Relaxed structures: Fe6CoPd3Ni2

The amount of Cu in Fe6CoPd3Ni2 was varied, by putting it in place of one Pd atom (site 3 of 3) in cells of 48 and 24 atoms. In each cell the atoms and the lattice relaxed.

Fe6CoPd3Ni2 (P4mm), spin-polarized, relaxed in r2SCAN:
{"group": "P4mm", "cell": {"a": 2.682, "c": 20.94}, "sites": [["Co", "1b", 0.5, 0.5, 0.2557], ["Fe", "1a", 0, 0, 0.0012], ["Fe", "1a", 0, 0, 0.1816], ["Fe", "1a", 0, 0, 0.3274], ["Fe", "1a", 0, 0, 0.4832], ["Fe", "1a", 0, 0, 0.6633], ["Fe", "1a", 0, 0, 0.8437], ["Ni", "1b", 0.5, 0.5, 0.4025], ["Ni", "1b", 0.5, 0.5, 0.9224], ["Pd", "1b", 0.5, 0.5, 0.0921], ["Pd", "1b", 0.5, 0.5, 0.5734], ["Pd", "1b", 0.5, 0.5, 0.7535]]}

Cu substituting for Pd (site 3 of 3) in Fe6CoPd3Ni2 (P4mm), 8.33% Cu, spin-polarized, relaxed in r2SCAN:
{"group": "I4mm", "cell": {"a": 5.338, "c": 42.03}, "sites": [["Co", "2a", 0, 0, 0.3777], ["Co", "2a", 0, 0, 0.8778], ["Co", "4b", 0, 0.5, 0.3777], ["Cu", "2a", 0, 0, 0.6267], ["Fe", "8c", 0.2465, 0.2465, 0.5821], ["Fe", "8c", 0.247, 0.247, 0.6715], ["Fe", "8c", 0.2494, 0.2494, 0.2503], ["Fe", "8c", 0.2494, 0.2494, 0.9919], ["Fe", "8c", 0.2498, 0.2498, 0.4138], ["Fe", "8c", 0.2499, 0.2499, 0.8407], ["Ni", "2a", 0, 0, 0.2107], ["Ni", "2a", 0, 0, 0.4516], ["Ni", "2a", 0, 0, 0.711], ["Ni", "2a", 0, 0, 0.9515], ["Ni", "4b", 0, 0.5, 0.211], ["Ni", "4b", 0, 0.5, 0.4515], ["Pd", "2a", 0, 0, 0.0374], ["Pd", "2a", 0, 0, 0.1268], ["Pd", "2a", 0, 0, 0.2959], ["Pd", "2a", 0, 0, 0.5367], ["Pd", "2a", 0, 0, 0.7958], ["Pd", "4b", 0, 0.5, 0.0371], ["Pd", "4b", 0, 0.5, 0.1267], ["Pd", "4b", 0, 0.5, 0.2958]]}

Cu substituting for Pd (site 3 of 3) in Fe6CoPd3Ni2 (P4mm), 8.33% Cu, spin-polarized, relaxed in PBEsol:
{"group": "I4mm", "cell": {"a": 5.211, "c": 42.37}, "sites": [["Co", "2a", 0, 0, 0.3774], ["Co", "2a", 0, 0, 0.8774], ["Co", "4b", 0, 0.5, 0.3774], ["Cu", "2a", 0, 0, 0.6267], ["Fe", "8c", 0.2474, 0.2474, 0.5824], ["Fe", "8c", 0.248, 0.248, 0.6711], ["Fe", "8c", 0.2497, 0.2497, 0.9928], ["Fe", "8c", 0.2497, 0.2497, 0.2496], ["Fe", "8c", 0.2499, 0.2499, 0.9144], ["Fe", "8c", 0.2499, 0.2499, 0.3395], ["Ni", "2a", 0, 0, 0.2103], ["Ni", "2a", 0, 0, 0.4533], ["Ni", "2a", 0, 0, 0.7105], ["Ni", "2a", 0, 0, 0.9533], ["Ni", "4b", 0, 0.5, 0.2105], ["Ni", "4b", 0, 0.5, 0.4532], ["Pd", "2a", 0, 0, 0.0379], ["Pd", "2a", 0, 0, 0.1267], ["Pd", "2a", 0, 0, 0.2946], ["Pd", "2a", 0, 0, 0.5373], ["Pd", "2a", 0, 0, 0.7945], ["Pd", "4b", 0, 0.5, 0.0376], ["Pd", "4b", 0, 0.5, 0.1267], ["Pd", "4b", 0, 0.5, 0.2946]]}

Cu substituting for Pd (site 3 of 3) in Fe6CoPd3Ni2 (P4mm), 16.7% Cu, spin-polarized, relaxed in r2SCAN:
24
Lattice="-2.6546 2.6546 0 -2.6546 -2.6546 0 2.6546 0 21.1113" pbc="T T T"
Fe -2.655 0 0.004
Fe 0 0 0.004
Pd -1.327 -1.327 1.924
Pd -1.327 1.327 1.928
Fe -2.655 0 3.825
Fe 0 0 3.825
Co -1.327 -1.327 5.398
Co -1.327 1.327 5.394
Fe -2.655 0 6.921
Fe 0 0 6.921
Ni -1.327 -1.327 8.52
Ni -1.327 1.327 8.518
Fe -2.655 0 10.222
Fe 0 0 10.222
Pd -1.327 -1.327 12.125
Pd -1.327 1.327 12.138
Fe -2.655 0 14.035
Fe 0 0 14.035
Cu -1.327 -1.327 15.903
Pd -1.327 1.327 15.904
Fe -2.655 0 17.782
Fe 0 0 17.782
Ni -1.327 -1.327 19.445
Ni -1.327 1.327 19.452

Cu substituting for Pd (site 3 of 3) in Fe6CoPd3Ni2 (P4mm), 16.7% Cu, spin-polarized, relaxed in PBEsol:
24
Lattice="-2.5822 2.5822 0 -2.5822 -2.5822 0 2.5822 0 21.3936" pbc="T T T"
Pd -1.291 -1.291 1.886
Pd -1.291 1.291 1.882
Fe -2.582 0 3.807
Fe 0 0 3.807
Co -1.291 -1.291 5.444
Co -1.291 1.291 5.443
Fe -2.582 0 7.054
Fe 0 0 7.054
Ni -1.291 -1.291 8.728
Ni -1.291 1.291 8.725
Fe -2.582 0 10.413
Fe 0 0 10.413
Pd -1.291 -1.291 12.327
Pd -1.291 1.291 12.334
Fe -2.582 0 14.246
Fe 0 0 14.246
Cu -1.291 -1.291 16.12
Pd -1.291 1.291 16.115
Fe -2.582 0 18
Fe 0 0 18
Ni -1.291 -1.291 19.675
Ni -1.291 1.291 19.684
Fe -2.582 0 21.357
Fe 0 0 21.357
